Relaxed structures: WTi2VC4

Films of WTi2VC4 with (11-20) faces were cut to different thicknesses. Each has the bulk's composition, and bare surfaces. The in-plane lattice was held at the bulk's, and all atoms relaxed.

WTi2VC4 (R3m), relaxed in PBEsol:
{"group": "R3m", "cell": {"a": 3.013, "c": 29.551}, "sites": [["C", "3a", 0, 0, 0.1258], ["C", "3a", 0, 0, 0.3747], ["C", "3a", 0, 0, 0.6223], ["C", "3a", 0, 0, 0.877], ["Ti", "3a", 0, 0, 0.5014], ["Ti", "3a", 0, 0, 0.7508], ["V", "3a", 0, 0, 0.2495], ["W", "3a", 0, 0, 0.9986]]}

The (11-20) surface of WTi2VC4 (R3m), 4.5 Å film, relaxed in r2SCAN:
24
Lattice="10.0708 0.0005 0 -0.9134 5.1724 0 0 0 16.0128" pbc="T T F"
C 8.75 0.752 6.426
C 0.49 4.528 6.421
C 5.915 1.921 6.483
C 3.073 3.078 6.517
Ti 5.023 0.024 6.586
Ti 6.901 3.902 6.591
W -0.419 2.657 6.678
V 2.279 1.247 6.754
W 10.044 0.062 8.006
C 3.656 0.562 8.006
Ti 7.274 1.337 8.006
C 0.926 1.977 8.006
Ti 4.589 2.559 8.006
C 8.241 3.281 8.006
V 1.967 3.787 8.006
C 5.5 4.53 8.006
V 2.279 1.247 9.259
W -0.419 2.657 9.335
Ti 5.023 0.024 9.427
Ti 6.901 3.902 9.422
C 5.915 1.921 9.53
C 3.073 3.078 9.496
C 8.75 0.752 9.587
C 0.49 4.528 9.592

The (11-20) surface of WTi2VC4 (R3m), 4.5 Å film, relaxed in PBEsol:
24
Lattice="10.0028 0 0 -0.9074 5.1388 0 0 0 16.0128" pbc="T T F"
C 8.69 0.743 6.435
C 0.498 4.504 6.427
C 5.881 1.918 6.492
C 3.069 3.085 6.516
Ti 4.97 0.007 6.597
Ti 6.843 3.859 6.599
V 2.263 1.257 6.736
W -0.407 2.621 6.679
W 9.988 0.046 8.006
C 3.614 0.58 8.006
Ti 7.226 1.317 8.006
C 0.946 1.956 8.006
Ti 4.551 2.543 8.006
C 8.184 3.247 8.006
V 1.928 3.788 8.006
C 5.453 4.496 8.006
V 2.263 1.257 9.277
W -0.407 2.621 9.334
Ti 4.97 0.007 9.416
Ti 6.843 3.859 9.414
C 5.881 1.918 9.521
C 3.069 3.085 9.497
C 8.69 0.743 9.578
C 0.498 4.504 9.585

The (11-20) surface of WTi2VC4 (R3m), 6.0 Å film, relaxed in r2SCAN:
32
Lattice="10.0708 0.0005 0 -0.9134 5.1724 0 0 0 17.5193" pbc="T T F"
C 8.781 0.777 6.439
C 5.931 1.939 6.51
C 3.068 3.113 6.543
C 0.509 4.515 6.46
Ti 5.014 0.051 6.597
Ti 6.858 3.831 6.596
W -0.402 2.62 6.74
V 2.271 1.272 6.793
W 0 0.01 7.847
V 1.904 3.863 7.833
Ti 7.302 1.304 7.914
Ti 4.56 2.571 7.937
C 5.476 4.524 7.888
C 3.641 0.615 7.967
C 0.961 1.953 8.024
C 8.227 3.251 7.982
C 8.684 0.665 9.538
C 0.504 4.539 9.495
C 5.933 1.938 9.632
C 3.184 3.201 9.552
Ti 6.846 3.891 9.606
Ti 4.104 5.157 9.582
V 2.361 1.277 9.686
W -0.457 2.596 9.673
V 1.814 3.858 10.726
W 0.054 0.034 10.779
Ti 7.315 1.245 10.924
Ti 4.558 2.637 10.923
C 3.525 0.527 10.976
C 5.474 4.526 11.009
C 0.965 1.929 11.06
C 8.324 3.363 11.08

The (11-20) surface of WTi2VC4 (R3m), 6.0 Å film, relaxed in PBEsol:
32
Lattice="10.0028 0 0 -0.9074 5.1388 0 0 0 17.5193" pbc="T T F"
C 8.725 0.771 6.439
C 5.894 1.921 6.515
C 3.05 3.096 6.55
C 0.506 4.49 6.464
Ti 4.971 0.038 6.615
Ti 6.812 3.804 6.604
W -0.397 2.597 6.739
V 2.258 1.279 6.798
W 0.001 0.007 7.884
Ti 7.252 1.292 7.933
V 1.881 3.848 7.88
C 5.44 4.491 7.911
C 3.615 0.618 7.989
C 0.964 1.944 8.047
Ti 4.53 2.552 7.952
C 8.166 3.224 7.991
C 8.62 0.655 9.528
C 3.162 3.187 9.531
C 0.51 4.513 9.472
V 2.335 1.278 9.639
C 5.894 1.922 9.609
W -0.453 2.576 9.636
Ti 6.798 3.861 9.587
Ti 4.077 5.122 9.567
V 1.804 3.849 10.721
W 0.057 0.027 10.78
Ti 7.266 1.235 10.915
Ti 4.517 2.607 10.904
C 3.503 0.527 10.97
C 5.44 4.49 11.004
C 0.96 1.92 11.056
C 8.272 3.34 11.08

The (11-20) surface of WTi2VC4 (R3m), 7.5 Å film, relaxed in r2SCAN:
40
Lattice="10.0708 0.0005 0 -0.9134 5.1724 0 0 0 19.0257" pbc="T T F"
C 8.782 0.776 6.399
C 0.513 4.531 6.412
C 5.928 1.932 6.488
C 3.087 3.134 6.531
Ti 4.989 0.024 6.592
Ti 6.87 3.84 6.573
W -0.393 2.679 6.696
V 2.273 1.21 6.77
W 10.024 0.076 7.84
Ti 7.263 1.312 7.936
V 1.972 3.772 7.918
C 5.488 4.523 7.905
C 3.61 0.589 7.989
C 0.968 1.959 7.992
Ti 4.581 2.564 7.972
C 8.247 3.265 7.973
C 8.711 0.663 9.513
V 2.231 1.218 9.513
C 5.938 1.928 9.513
W -0.414 2.674 9.513
C 3.177 3.223 9.513
Ti 6.887 3.911 9.513
C 0.469 4.566 9.513
Ti 4.081 5.144 9.513
C 3.61 0.589 11.037
C 0.968 1.959 11.033
Ti 7.263 1.312 11.089
Ti 4.581 2.564 11.054
C 8.247 3.265 11.053
V 1.972 3.772 11.107
C 5.488 4.523 11.121
W 10.024 0.076 11.185
V 2.273 1.21 12.255
W -0.393 2.679 12.329
Ti 4.989 0.024 12.433
C 5.928 1.932 12.538
C 3.087 3.134 12.495
Ti 6.87 3.84 12.452
C 8.782 0.776 12.627
C 0.513 4.531 12.614

The (11-20) surface of WTi2VC4 (R3m), 7.5 Å film, relaxed in PBEsol:
40
Lattice="10.0028 0 0 -0.9074 5.1388 0 0 0 19.0257" pbc="T T F"
C 8.718 0.76 6.415
C 0.513 4.506 6.42
C 5.886 1.919 6.502
C 3.061 3.113 6.548
Ti 4.947 0.016 6.615
Ti 6.825 3.826 6.593
W -0.389 2.644 6.708
V 2.262 1.224 6.787
W 9.976 0.056 7.879
Ti 7.22 1.301 7.947
C 5.448 4.492 7.924
C 3.591 0.597 8.012
C 0.966 1.947 8.015
Ti 4.547 2.549 7.983
C 8.183 3.234 7.985
V 1.935 3.771 7.955
C 8.642 0.656 9.513
V 2.238 1.238 9.513
C 5.897 1.915 9.513
W -0.424 2.627 9.513
C 3.157 3.201 9.513
Ti 6.833 3.875 9.513
C 0.485 4.533 9.513
Ti 4.062 5.115 9.513
C 3.591 0.597 11.014
C 0.966 1.947 11.01
Ti 4.547 2.549 11.043
C 8.183 3.234 11.04
W 9.976 0.056 11.147
Ti 7.22 1.301 11.078
V 1.935 3.771 11.07
C 5.448 4.492 11.102
V 2.262 1.224 12.239
W -0.389 2.644 12.318
Ti 4.947 0.016 12.41
Ti 6.825 3.826 12.432
C 5.886 1.919 12.523
C 3.061 3.113 12.478
C 8.718 0.76 12.611
C 0.513 4.506 12.606
